Crystal record: Pb2AlGa3O8 (P1)

Pb2AlGa3O8 was modelled from PbGa2O4 (Ama2) by replacing 25% of the Ga by Al in an ordered pattern.

Method
Structure relaxed by PBEsol in the program VASP. Also run on that structure: the hybrid PBE0@PBE (GPAW). Relaxed separately: the machine-learned potential SevenNet-l3i5.

Computing times, on virtual CPUs of a shared server
Method | k-points | One run
PBEsol (VASP) | 3×6×6 | not given
r2SCAN (GPAW) | 3×6×6 | 16 min on 8 CPUs
PBE0@PBE (GPAW) | 2×3×3 | 4.4 min on 4 CPUs
SevenNet-l3i5 | n/a | under 1 s on 1 CPU
One run is the wall time to compute the 14-atom cell from scratch, at fixed geometry with those k-points, plus any analysis of its bands, orbitals and charges, which differs between methods.

The PBE0@PBE k-mesh misses a band edge, which was reached by a step of 0.27 eV along the PBEsol bands. Spin-orbit coupling is left out of the properties listed below, though the crystal holds Pb.

Structure
The crystal is triclinic (P1). Its primitive cell in extended XYZ format, in Å:
14
Lattice="8.5414 -0.0188 -0.0009 -0.0105 4.6663 2.6091 0.01 -4.6636 2.6042" pbc="T T T"
O 6.367 -1.779 1.706
O 2.141 1.808 1.674
O 4.248 -0.052 1.751
O 0.011 -0.009 1.642
O 4.811 -1.733 4.155
O 3.791 -2.918 1.636
O 0.482 1.668 4.241
O 8.024 -1.704 4.238
Al 4.734 -1.62 2.394
Ga 3.841 1.61 2.416
Ga 8.081 -1.636 2.405
Ga 0.447 1.61 2.409
Pb 6.387 4.409 2.6
Pb 2.162 -4.423 2.61

Properties
Property | Method and value
Band gap (eV) | PBEsol gives 3.55, PBE0@PBE gives 5.58
Formation energy (eV/atom) | PBEsol gives −1.932, SevenNet-l3i5 gives −1.875
Volume per atom (Å³) | PBEsol gives 14.84, SevenNet-l3i5 gives 15.53
Bulk modulus (GPa) | SevenNet-l3i5 gives 58

In PBEsol the gap is direct; the valence edge is mainly O p.

Stability
At 0 K, SevenNet-l3i5 finds no imaginary vibration in a supercell of 56 atoms.